Relaxed structures: TaNb2C3

Biaxial strain was applied to TaNb2C3 in the (001) plane. Positive strain is tensile. Indices refer to the conventional cell of the ordered crystal (Immm). On the cubic axes of the simpler crystal in which Nb and Ta aren't told apart, (001) is of the type {110}. The atoms and the rest of the lattice relaxed, so that the only stress is the imposed one.

TaNb2C3 (Immm), relaxed in LDA (our DFT code):
{"group": "Immm", "cell": {"a": 3.128, "b": 4.422, "c": 9.385}, "sites": [["C", "2a", 0, 0, 0], ["C", "4i", 0, 0, 0.3356], ["Nb", "4j", 0, 0.5, 0.332], ["Ta", "2d", 0, 0.5, 0]]}

TaNb2C3 (Immm), relaxed in PW91 (SIESTA):
{"group": "Immm", "cell": {"a": 3.174, "b": 4.486, "c": 9.524}, "sites": [["C", "2a", 0, 0, 0], ["C", "4i", 0, 0, 0.336], ["Nb", "4j", 0, 0.5, 0.3317], ["Ta", "2d", 0, 0.5, 0]]}

TaNb2C3 (Immm), -2% biaxial strain in the (001) plane, relaxed in LDA (our DFT code):
{"group": "Immm", "cell": {"a": 3.065, "b": 4.333, "c": 9.512}, "sites": [["C", "2a", 0, 0, 0], ["C", "4i", 0, 0, 0.3358], ["Nb", "4j", 0, 0.5, 0.3317], ["Ta", "2d", 0, 0.5, 0]]}

TaNb2C3 (Immm), -2% biaxial strain in the (001) plane, relaxed in r2SCAN (our DFT code):
{"group": "Immm", "cell": {"a": 3.101, "b": 4.385, "c": 9.624}, "sites": [["C", "2a", 0, 0, 0], ["C", "4i", 0, 0, 0.3364], ["Nb", "4j", 0, 0.5, 0.3313], ["Ta", "2d", 0, 0.5, 0]]}

TaNb2C3 (Immm), -2% biaxial strain in the (001) plane, relaxed in PW91 (SIESTA):
{"group": "Immm", "cell": {"a": 3.11, "b": 4.396, "c": 9.652}, "sites": [["C", "2a", 0, 0, 0], ["C", "4i", 0, 0, 0.3362], ["Nb", "4j", 0, 0.5, 0.3313], ["Ta", "2d", 0, 0.5, 0]]}

TaNb2C3 (Immm), -1% biaxial strain in the (001) plane, relaxed in LDA (our DFT code):
{"group": "Immm", "cell": {"a": 3.096, "b": 4.377, "c": 9.447}, "sites": [["C", "2a", 0, 0, 0], ["C", "4i", 0, 0, 0.3357], ["Nb", "4j", 0, 0.5, 0.3319], ["Ta", "2d", 0, 0.5, 0]]}

TaNb2C3 (Immm), -1% biaxial strain in the (001) plane, relaxed in r2SCAN (our DFT code):
{"group": "Immm", "cell": {"a": 3.133, "b": 4.43, "c": 9.558}, "sites": [["C", "2a", 0, 0, 0], ["C", "4i", 0, 0, 0.3362], ["Nb", "4j", 0, 0.5, 0.3315], ["Ta", "2d", 0, 0.5, 0]]}

TaNb2C3 (Immm), -1% biaxial strain in the (001) plane, relaxed in PW91 (SIESTA):
{"group": "Immm", "cell": {"a": 3.142, "b": 4.441, "c": 9.585}, "sites": [["C", "2a", 0, 0, 0], ["C", "4i", 0, 0, 0.3361], ["Nb", "4j", 0, 0.5, 0.3314], ["Ta", "2d", 0, 0.5, 0]]}

TaNb2C3 (Immm), +1% biaxial strain in the (001) plane, relaxed in LDA (our DFT code):
{"group": "Immm", "cell": {"a": 3.159, "b": 4.466, "c": 9.325}, "sites": [["C", "2a", 0, 0, 0], ["C", "4i", 0, 0, 0.3355], ["Nb", "4j", 0, 0.5, 0.3321], ["Ta", "2d", 0, 0.5, 0]]}

TaNb2C3 (Immm), +1% biaxial strain in the (001) plane, relaxed in r2SCAN (our DFT code):
{"group": "Immm", "cell": {"a": 3.196, "b": 4.519, "c": 9.441}, "sites": [["C", "2a", 0, 0, 0], ["C", "4i", 0, 0, 0.3361], ["Nb", "4j", 0, 0.5, 0.3318], ["Ta", "2d", 0, 0.5, 0]]}

TaNb2C3 (Immm), +1% biaxial strain in the (001) plane, relaxed in PW91 (SIESTA):
{"group": "Immm", "cell": {"a": 3.205, "b": 4.531, "c": 9.464}, "sites": [["C", "2a", 0, 0, 0], ["C", "4i", 0, 0, 0.336], ["Nb", "4j", 0, 0.5, 0.3318], ["Ta", "2d", 0, 0.5, 0]]}

TaNb2C3 (Immm), +2% biaxial strain in the (001) plane, relaxed in LDA (our DFT code):
{"group": "Immm", "cell": {"a": 3.19, "b": 4.51, "c": 9.274}, "sites": [["C", "2a", 0, 0, 0], ["C", "4i", 0, 0, 0.3355], ["Nb", "4j", 0, 0.5, 0.3323], ["Ta", "2d", 0, 0.5, 0]]}

TaNb2C3 (Immm), +2% biaxial strain in the (001) plane, relaxed in r2SCAN (our DFT code):
{"group": "Immm", "cell": {"a": 3.228, "b": 4.564, "c": 9.389}, "sites": [["C", "2a", 0, 0, 0], ["C", "4i", 0, 0, 0.336], ["Nb", "4j", 0, 0.5, 0.332], ["Ta", "2d", 0, 0.5, 0]]}

TaNb2C3 (Immm), +2% biaxial strain in the (001) plane, relaxed in PW91 (SIESTA):
{"group": "Immm", "cell": {"a": 3.237, "b": 4.576, "c": 9.411}, "sites": [["C", "2a", 0, 0, 0], ["C", "4i", 0, 0, 0.3359], ["Nb", "4j", 0, 0.5, 0.332], ["Ta", "2d", 0, 0.5, 0]]}

TaNb2C3 (Immm), +2% biaxial strain in the (001) plane, other dimensions held, relaxed in LDA (our DFT code):
{"group": "Immm", "cell": {"a": 3.19, "b": 4.51, "c": 9.385}, "sites": [["C", "2a", 0, 0, 0], ["C", "4i", 0, 0, 0.3357], ["Nb", "4j", 0, 0.5, 0.332], ["Ta", "2d", 0, 0.5, 0]]}

TaNb2C3 (Immm), +2% biaxial strain in the (001) plane, other dimensions held, relaxed in r2SCAN (our DFT code):
{"group": "Immm", "cell": {"a": 3.228, "b": 4.564, "c": 9.498}, "sites": [["C", "2a", 0, 0, 0], ["C", "4i", 0, 0, 0.3363], ["Nb", "4j", 0, 0.5, 0.3318], ["Ta", "2d", 0, 0.5, 0]]}

TaNb2C3 (Immm), +2% biaxial strain in the (001) plane, other dimensions held, relaxed in PW91 (SIESTA):
{"group": "Immm", "cell": {"a": 3.237, "b": 4.576, "c": 9.524}, "sites": [["C", "2a", 0, 0, 0], ["C", "4i", 0, 0, 0.3361], ["Nb", "4j", 0, 0.5, 0.3318], ["Ta", "2d", 0, 0.5, 0]]}
